Computed properties of MoPtNi (Imm2)

MoPtNi was built from VPtNi (Imm2; itself made from VNi2 by substitution) by replacing V by Mo.

Method
We optimised the atoms and lattice with plane-wave PBEsol in VASP, keeping the symmetry. For comparison we relaxed it with the machine-learned potential MACE-MPA-0 and RPBE (GPAW).

Computing times, on virtual CPUs of a shared server
Method | k-points | One run
PBEsol (VASP) | 15×15×15 | not given
RPBE (GPAW) | 15×15×15 | 4.5 min on 8 CPUs
r2SCAN (GPAW) | 15×15×15 | 13 min on 8 CPUs
MACE-MPA-0 | n/a | under 1 s on 1 CPU
One run is the wall time to compute the 3-atom cell from scratch, at fixed geometry with those k-points, plus any analysis of its bands, orbitals and charges, which differs between methods.

The density of states is a broadened average over interpolated bands, and can be 20% or more from the value at the Fermi level itself. The properties listed below are for a state with no moment on Ni. The Fermi velocity is from interpolated bands, which at times puts it 10 to 20% too low.

Structure
{"space_group": "Imm2 (No. 44)", "abc_angstrom": [2.697, 3.756, 7.981], "angles": [90, 90, 90], "sites": [["Mo", "2a", 0, 0, 0.0047], ["Ni", "2a", 0, 0, 0.6633], ["Pt", "2a", 0, 0, 0.332]]}

Properties
Property | PBEsol | MACE-MPA-0 | RPBE
Formation energy (eV/atom) | −0.274 | −0.254 | −0.238
Volume per atom (Å³) | 13.47 | 14.02 | 14.17
Bulk modulus (GPa) | n/a | 282 | n/a
Density of states at E_F (states/eV per atom) | 0.67 | n/a | 0.72
Shear modulus (GPa) | n/a | 122 | n/a
Debye temperature from elasticity (K) | n/a | 411 | n/a
Highest phonon at Γ (cm⁻¹) | n/a | 193 | n/a
Mean Fermi velocity (10⁵ m/s) | 4.2 | n/a | 4.0

It has no band gap in PBEsol, and the states at the Fermi level are mainly Mo d and Ni d.

Stability
At 0 K, local-orbital LDA in the program SIESTA finds no imaginary vibration at the zone centre.